Relaxed structures: Cd3Zn2S5

Films of Cd3Zn2S5 with (010) faces were cut to different thicknesses. Each has the bulk's composition, and bare surfaces. Indices refer to the conventional cell of the ordered crystal (Cm). On the cubic axes of the simpler crystal in which Zn and Cd aren't told apart, (010) is of the type {110}. The in-plane lattice was held at the bulk's, and all atoms relaxed.

Cd3Zn2S5 (Cm), relaxed in PBEsol (Quantum ESPRESSO):
{"group": "Cm", "cell": {"a": 13.176, "b": 3.962, "c": 9.793, "beta": 119.0}, "sites": [["Cd", "2a", 0.0018, 0, 0.0015], ["Cd", "2a", 0.1915, 0, 0.7853], ["Cd", "2a", 0.3103, 0.5, 0.2174], ["S", "2a", 0.0171, 0, 0.2682], ["S", "2a", 0.0798, 0.5, 0.6251], ["S", "2a", 0.2072, 0, 0.0511], ["S", "2a", 0.2984, 0.5, 0.4668], ["S", "2a", 0.3974, 0, 0.835], ["Zn", "2a", 0.1033, 0.5, 0.4039], ["Zn", "2a", 0.3933, 0, 0.5956]]}

The (010) surface of Cd3Zn2S5 (Cm), 4.0 Å film, relaxed in PBEsol (Quantum ESPRESSO):
20
Lattice="12.0177 0.0002 0 -2.7757 9.3915 0 0 0 14.9823" pbc="T T F"
S 2.743 3.176 6.039
S 4.09 7.046 6.244
S -1.355 8.672 6.332
S 8.285 1.524 6.511
S 9.63 5.052 6.562
Cd 3.126 0.94 6.972
Cd 4.385 4.728 7.016
Zn -0.905 6.644 7.201
Cd 5.69 8.584 7.307
Zn 9.829 2.939 7.358
Zn 2.433 7.635 7.625
Cd 1.069 3.889 7.676
Zn 6.492 1.948 7.781
Cd 11.781 0.032 7.967
Cd 7.747 5.635 8.01
S 5.009 0.357 8.421
S 0.888 6.22 8.471
S -0.531 2.35 8.739
S 6.041 3.977 8.65
S 7.364 7.872 8.943

The (010) surface of Cd3Zn2S5 (Cm), 5.9 Å film, relaxed in PBEsol (Quantum ESPRESSO):
30
Lattice="12.0177 0.0002 0 -2.7757 9.3915 0 0 0 16.9646" pbc="T T F"
S 2.583 3.205 6.265
S -1.347 8.69 6.322
S 9.547 5.098 6.362
S 3.75 7.113 6.419
S 8.014 1.649 6.457
Cd 3.213 0.905 6.816
Cd 4.369 4.778 6.814
Cd 5.605 8.652 6.834
Zn -0.878 6.581 6.941
Zn 9.785 2.946 6.964
S 5.015 0.414 8.482
Zn 6.874 1.893 8.482
S -0.66 2.268 8.482
Cd 1.444 3.693 8.482
S 6.102 4.105 8.482
Cd 8.206 5.522 8.482
S 0.766 6.162 8.482
Zn 2.741 7.499 8.482
S 7.325 7.892 8.482
Cd -2.562 9.239 8.482
Zn 9.785 2.946 10.001
Zn -0.878 6.581 10.023
Cd 3.213 0.905 10.148
Cd 5.605 8.652 10.13
Cd 4.369 4.778 10.151
S 8.014 1.649 10.507
S 3.75 7.113 10.546
S 9.547 5.098 10.603
S -1.347 8.69 10.642
S 2.583 3.205 10.7

The (010) surface of Cd3Zn2S5 (Cm), 7.9 Å film, relaxed in PBEsol (Quantum ESPRESSO):
40
Lattice="12.0177 0.0002 0 -2.7757 9.3915 0 0 0 18.9469" pbc="T T F"
S 2.599 3.21 6.196
S 9.594 5.085 6.326
S -1.333 8.696 6.26
S 3.744 7.09 6.406
S 8.017 1.633 6.451
Cd 3.165 0.934 6.918
Cd 4.332 4.772 6.949
Zn -0.919 6.62 7.027
Cd 5.541 8.651 6.98
Zn 9.732 2.959 7.068
Cd 1.318 3.764 8.261
Cd 8.14 5.548 8.3
Cd -2.671 9.325 8.265
Zn 6.799 1.881 8.388
Zn 2.65 7.508 8.378
S 4.964 0.413 8.533
S 6.089 4.095 8.548
S 11.286 2.315 8.589
S 0.69 6.21 8.581
S 7.295 7.903 8.556
S 8.087 1.515 10.366
S 2.674 3.208 10.391
S 9.585 5.109 10.414
S 3.889 7.011 10.358
S -1.308 8.791 10.399
Cd 3.519 0.852 10.647
Zn 10.047 2.812 10.569
Zn -0.597 6.577 10.559
Cd 4.726 4.629 10.682
Cd 5.939 8.46 10.686
Zn 6.477 1.924 11.92
Zn 2.335 7.655 11.879
Cd 11.728 0.076 11.998
Cd 0.92 3.955 11.967
Cd 7.786 5.63 12.029
S 11.14 2.395 12.541
S 0.62 6.329 12.496
S 4.973 0.389 12.621
S 6.064 4 12.687
S 7.22 7.906 12.751
